Computed properties of GaAlSe2 (I4/mcm)

The starting structure is a calculated one from the Alexandria database (agm002134783).

How was it computed?
The geometry is from HSE06 (VASP, 450 eV cutoff) under symmetry constraints. Values from r2SCAN (VASP) and the machine-learned potential PET-MAD-S 1.6 follow a separate relaxation.

Computing times, on virtual CPUs of a shared Intel Xeon server
Method | k-points | One run
HSE06 (VASP) | 3×3×3 | not given
r2SCAN (VASP) | 5×5×5 | not given
rSCAN (GPAW) | 5×5×5 | 3.3 min on 2 CPUs
SCAN+rVV10 (VASP) | 5×5×5 | not given
Hartree-Fock (VASP) | 3×3×3 | not given
PET-MAD-S 1.6 | n/a | under 1 s on 1 CPU
One run is the wall time to compute the 8-atom cell from scratch, at fixed geometry with those k-points, plus any analysis of its bands, orbitals and charges, which differs between methods. Semilocal runs correct the energies, forces and stresses of HSE06 (VASP) for a coarse k-mesh, and a single run's time leaves them out.

A machine-learned potential finds that this structure, once disturbed, distorts and gains at least 13 meV per atom. The HSE06 k-mesh is coarse, which can put its gap about 0.05 eV off.

Where are the atoms?
The crystal is tetragonal (I4/mcm). Its primitive cell in POSCAR format:
GaAlSe2
1.0
3.9075 3.9075 3.1041
-3.9075 -3.9075 3.1041
3.9075 -3.9075 -3.1041
Al Ga Se
2 2 4
Direct
0.25 0.75 0.5
0.75 0.25 0.5
0.75 0.75 0
0.25 0.25 0
0.1659 0.6659 0.8318
0.8341 0.3341 0.1682
0.6659 0.8341 0.5
0.3341 0.1659 0.5

What does the calculation predict?
Property | HSE06 | r2SCAN | PET-MAD-S 1.6
Band gap (eV) | 0.61 | 0.32 | n/a
Formation energy (eV/atom) | −0.705 | −0.679 | −0.674
Volume per atom (Å³) | 23.70 | 23.81 | 24.07
Harmonic-mean electron mass (m_e) | n/a | 0.314 | n/a

In HSE06 the valence edge is mainly Se p and Ga s. Hartree-Fock typically makes a semiconductor's gap 5.9 eV too wide. Hartree-Fock in the program VASP disagrees on the band gap, giving 5.33 eV. PBEsol in the program VASP disagrees on the band gap, giving 0.00 eV.

What is known of its stability?
At 0 K, PBEsol in the program VASP finds it unstable, with imaginary vibration at the zone centre (down to 51i cm⁻¹).